Trigonal MgBePH from first principles

This crystal was built from CaBePH (P3m1) by replacing Ca by Mg.

Method
The geometry is from r2SCAN (VASP, 520 eV cutoff) under symmetry constraints. Single-point runs followed with HLE17 (VASP). Values from PBEsol (Quantum ESPRESSO) and the machine-learned potential MACE-MPA-0 follow a separate relaxation.

Computing times, on virtual CPUs of a shared Intel Xeon server
Method | k-points | One run
r2SCAN (VASP) | 9×9×7 | not given
PBEsol (Quantum ESPRESSO) | 9×9×7 | 79 s on 1 CPU
HLE17 (VASP) | 9×9×7 | not given
TASK (GPAW) | 9×9×7 | not given
MACE-MPA-0 | n/a | under 1 s on 1 CPU
One run is the wall time to compute the 4-atom cell from scratch, at fixed geometry with those k-points, plus any analysis of its bands, orbitals and charges, which differs between methods.

The formation energy's elemental references include orthorhombic P. HLE17 is the meta-GGA TPSS with its exchange raised by a quarter and its correlation halved, for band gaps.

Structure
data_MgBePH
_symmetry_space_group_name_H-M 'P3m1'
_symmetry_Int_Tables_number 156
_cell_length_a 3.572
_cell_length_b 3.572
_cell_length_c 4.371
_cell_angle_alpha 90
_cell_angle_beta 90
_cell_angle_gamma 120
loop_
_atom_site_label
_atom_site_fract_x
_atom_site_fract_y
_atom_site_fract_z
H1 0.3333 0.6667 0.1036
Be1 0.3333 0.6667 0.4393
P1 0.6667 0.3333 0.5761
Mg1 0 0 0.9678

Mg has 3 H at 2.15 Å; Be has 1 H at 1.47 and 3 P at 2.15 Å.

Stability
At 0 K, PBEsol finds no imaginary vibration at the zone centre.

Properties
Property | r2SCAN | PBEsol | MACE-MPA-0 | HLE17
Band gap (eV) | 0.00 | 0.00 | n/a | 0.60
Formation energy (eV/atom) | −0.387 | −0.351 | −0.341 | n/a
Volume per atom (Å³) | 12.07 | 11.78 | 12.21 | n/a
Bulk modulus (GPa) | n/a | 73 | 61 | n/a
Harmonic-mean electron mass (m_e) | n/a | n/a | n/a | 0.355
Shear modulus (GPa) | n/a | 47 | 30 | n/a

It has no band gap in r2SCAN. TASK in the program GPAW disagrees on the band gap, giving 1.18 eV.